Relaxed structures: MgNb3O8

The amount of Cl in MgNb3O8 was varied, by putting it in place of one O atom (site 2 of 8) in cells of 36, 24 and 12 atoms. In each cell the atoms and the lattice relaxed.

MgNb3O8 (Cm), relaxed in PBEsol:
{"group": "Cm", "cell": {"a": 12.372, "b": 3.945, "c": 6.738, "beta": 106.64}, "sites": [["Mg", "2a", 0.497, 0.5, 0.0016], ["Nb", "2a", 0.0887, 0, 0.5771], ["Nb", "2a", 0.2999, 0, 0.0117], ["Nb", "2a", 0.4011, 0, 0.6014], ["O", "2a", 0.0578, 0, 0.3049], ["O", "2a", 0.073, 0.5, 0.6203], ["O", "2a", 0.1438, 0, 0.9271], ["O", "2a", 0.254, 0, 0.6567], ["O", "2a", 0.3244, 0.5, 0.0102], ["O", "2a", 0.3411, 0, 0.3115], ["O", "2a", 0.4297, 0.5, 0.6428], ["O", "2a", 0.4482, 0, 0.9294]]}

MgNb3O8 (Cm), relaxed in HSE06:
{"group": "Cm", "cell": {"a": 12.373, "b": 3.927, "c": 6.736, "beta": 106.47}, "sites": [["Mg", "2a", 0.4974, 0.5, 0.0018], ["Nb", "2a", 0.0889, 0, 0.5745], ["Nb", "2a", 0.2994, 0, 0.0133], ["Nb", "2a", 0.4006, 0, 0.6002], ["O", "2a", 0.0583, 0, 0.3048], ["O", "2a", 0.0723, 0.5, 0.6197], ["O", "2a", 0.145, 0, 0.9286], ["O", "2a", 0.2535, 0, 0.6558], ["O", "2a", 0.3244, 0.5, 0.0105], ["O", "2a", 0.3402, 0, 0.3103], ["O", "2a", 0.4318, 0.5, 0.6457], ["O", "2a", 0.4468, 0, 0.9292]]}

Cl substituting for O (site 2 of 8) in MgNb3O8 (Cm), 4.17% Cl, relaxed in r2SCAN:
36
Lattice="-2.0112 -3.9239 6.4779 4.3885 1.9828 6.4734 -6.3885 5.8951 0.0256" pbc="T T T"
O 0.315 0.006 1.925
O -2.746 1.941 2.018
Nb 0.167 -0.051 3.675
Nb -2.408 1.971 3.917
O -2.075 -0.076 4.046
O -0.396 1.829 3.968
O -6.714 3.977 3.969
O -2.414 3.926 4.07
O -4.464 1.955 4.297
O -4.434 5.937 4.406
O -2.703 -1.918 6.014
O -2.582 1.912 6.019
O -6.381 2.141 6.039
O -0.073 3.83 5.953
O -2.321 5.925 6.086
Mg -1.947 -3.78 6.432
Cl -0.147 -0.176 6.427
O -4.455 0.004 6.537
Mg -2.448 -0.006 6.536
O 2.215 1.981 6.547
Nb 2.242 0.029 6.624
Nb -4.62 2.022 6.584
Mg -1.984 3.798 6.561
O -4.087 3.943 6.569
Nb 1.695 3.921 6.6
O -2.266 -0.007 8.478
O 2 0.008 8.497
O -4.654 2.021 8.516
O -1.763 3.991 8.473
Nb -2.274 0.03 10.234
Nb -1.884 4.043 10.237
Nb 1.692 0.036 10.381
Nb -4.347 1.961 10.372
O -0.153 0.03 10.534
O -2.34 2.109 10.465
O -4.055 4.05 10.645

Cl substituting for O (site 2 of 8) in MgNb3O8 (Cm), 4.17% Cl, relaxed in PBEsol:
36
Lattice="-1.9916 -3.916 6.4556 4.3667 1.9757 6.4557 -6.3708 5.9058 0.0254" pbc="T T T"
O 0.301 0.003 1.925
O -2.713 1.948 2.008
Nb 0.147 -0.052 3.677
Nb -2.375 1.987 3.903
O -2.05 -0.064 4.037
O -0.367 1.839 3.971
O -2.412 3.943 4.04
O -6.715 3.981 3.956
O -4.438 1.974 4.282
O -4.424 5.941 4.395
O -0.079 3.841 5.939
O -2.679 -1.911 5.999
O -2.562 1.931 5.996
O -6.355 2.148 6.012
O -2.317 5.936 6.062
Mg -1.935 -3.774 6.412
Cl -0.14 -0.245 6.386
O -4.435 0.019 6.513
Mg -2.428 0.013 6.515
O 2.177 1.977 6.52
Mg -1.984 3.822 6.543
O -4.085 3.954 6.546
Nb 2.225 0.03 6.595
Nb -4.59 2.033 6.551
Nb 1.692 3.922 6.572
O -2.221 0.008 8.457
O 1.964 0.013 8.466
O -4.625 2.033 8.482
O -1.764 3.999 8.456
Nb -2.26 0.032 10.218
Nb -1.885 4.041 10.221
Nb -4.337 1.978 10.34
Nb 1.701 0.035 10.351
O -2.335 2.106 10.434
O -0.151 0.035 10.524
O -4.057 4.052 10.602

Cl substituting for O (site 2 of 8) in MgNb3O8 (Cm), 4.17% Cl, relaxed in HSE06:
36
Lattice="-2.0249 -3.9188 6.4629 4.3998 1.9937 6.4609 -6.3556 5.8383 0.0195" pbc="T T T"
O 0.332 0.009 1.938
O -2.75 1.912 1.992
Nb 0.182 -0.038 3.675
O -0.451 1.817 3.941
Nb -2.446 1.934 3.894
O -2.105 -0.098 4.012
O -6.681 3.947 3.952
O -2.389 3.864 4.008
O -4.453 1.912 4.286
O -4.403 5.881 4.39
O -0.042 3.802 5.936
O -2.716 -1.931 5.992
O -2.594 1.877 6.016
O -6.349 2.105 6.025
O -2.291 5.869 6.06
Mg -1.949 -3.782 6.425
Cl -0.142 -0.086 6.389
O -4.457 -0.018 6.537
Mg -2.45 -0.037 6.547
O 2.243 1.965 6.536
O -4.067 3.917 6.547
Nb 2.249 0.035 6.605
Nb -4.601 1.981 6.585
Mg -1.952 3.737 6.564
Nb 1.716 3.913 6.583
O -2.226 -0.028 8.471
O 1.992 0.009 8.47
O -4.609 1.985 8.491
O -1.735 3.974 8.471
Nb -2.281 0.041 10.215
Nb -1.862 4.025 10.22
Nb -4.283 1.904 10.347
Nb 1.694 0.048 10.35
O -2.293 2.102 10.433
O -0.128 0.039 10.51
O -3.997 4.026 10.62

Cl substituting for O (site 2 of 8) in MgNb3O8 (Cm), 6.25% Cl, relaxed in r2SCAN:
24
Lattice="6.5714 -1.9188 0.0226 -2.0202 3.8542 6.4993 -2.047 -3.9111 6.5247" pbc="T T T"
O 0.235 -0.058 1.923
Nb 0.088 0.01 3.674
Nb 3.939 -0.033 3.875
O -0.509 1.92 3.883
O 4.487 -1.954 4.098
O -0.436 -1.903 4.088
O 1.971 0.005 4.311
O 0.043 -3.968 6.038
O 3.899 -3.913 6.073
O 4.03 -0.054 6.092
Cl -0.125 0.345 6.392
Mg -1.974 -3.886 6.468
O 2.186 -1.98 6.546
Nb 1.823 -3.942 6.609
Mg 4.207 -2.073 6.641
O 2.361 1.937 6.593
Nb 2.208 -0.002 6.683
O 1.702 -3.905 8.525
O -2.068 -0.02 8.537
O 2.047 -0.059 8.557
Nb -1.971 -0.004 10.304
Nb 1.94 -0.058 10.465
O 2.469 -2.007 10.739
O -0.029 -0.042 10.691

Cl substituting for O (site 2 of 8) in MgNb3O8 (Cm), 6.25% Cl, relaxed in PBEsol:
24
Lattice="6.5225 -1.914 0.0286 -1.9963 3.8541 6.4665 -2.0322 -3.9234 6.4962" pbc="T T T"
O 0.223 -0.068 1.927
Nb 0.066 0.014 3.677
Nb 3.92 -0.035 3.865
O -0.502 1.931 3.861
O 4.441 -1.956 4.097
O -0.413 -1.903 4.113
O 1.955 0.002 4.292
O 0.038 -3.995 6.01
O 3.875 -3.927 6.055
O 4.016 -0.058 6.054
Cl -0.12 0.434 6.361
O 2.149 -1.987 6.511
Nb 1.821 -3.963 6.571
Mg 4.184 -2.082 6.606
Nb 2.184 -0.019 6.632
O 2.35 1.929 6.552
O 1.707 -3.925 8.483
O 2.047 -0.066 8.511
O -2.028 -0.02 8.497
Nb -1.955 0.001 10.268
Nb 1.957 -0.07 10.414
O 2.45 -2.021 10.683
O -0.013 -0.042 10.651
Mg -3.971 -0.061 12.912

Cl substituting for O (site 2 of 8) in MgNb3O8 (Cm), 12.5% Cl, relaxed in r2SCAN:
12
Lattice="0 -3.8517 0 -6.9721 1.9258 -0.019 2.1568 0 -6.289" pbc="T T T"
Mg 1.87 0 -6.278
Cl -2.776 -1.926 -6.206
O -0.434 -1.926 -4.424
O -4.907 -1.926 -4.347
Nb -4.708 -1.926 -2.611
Nb -0.674 -1.926 -2.554
O -2.728 -1.926 -2.399
O -5.256 0 -2.349
O -0.14 0 -2.261
O -0.537 -1.926 -0.385
O -2.349 0 -0.209
Nb -2.534 -1.926 -0.072

Cl substituting for O (site 2 of 8) in MgNb3O8 (Cm), 12.5% Cl, relaxed in PBEsol:
12
Lattice="0 -3.8534 0 -6.9209 1.9267 -0.0291 2.1318 0 -6.2471" pbc="T T T"
Cl -2.767 -1.927 -6.157
Mg 1.833 0 -6.226
O -0.43 -1.927 -4.411
O -4.87 -1.927 -4.312
Nb -4.681 -1.927 -2.57
Nb -0.654 -1.927 -2.542
O -2.696 -1.927 -2.403
O -5.233 0 -2.325
O -0.132 0 -2.253
O -0.526 -1.927 -0.386
O -2.36 0 -0.232
Nb -2.523 -1.927 -0.105

Cl substituting for O (site 2 of 8) in MgNb3O8 (Cm), 12.5% Cl, relaxed in HSE06:
12
Lattice="0 -3.8097 0 -7.0015 1.9048 0.1612 2.3285 0 -6.2871" pbc="T T T"
Mg 2.016 0 -6.167
Cl -2.642 -1.905 -5.994
O -0.356 -1.905 -4.358
O -4.779 -1.905 -4.088
Nb -0.599 -1.905 -2.581
O -2.552 -1.905 -2.378
Nb -4.651 -1.905 -2.328
O -0.07 0 -2.307
O -5.191 0 -2.115
O -0.556 -1.905 -0.469
Nb -2.64 -1.905 -0.187
O -2.379 0 -0.161
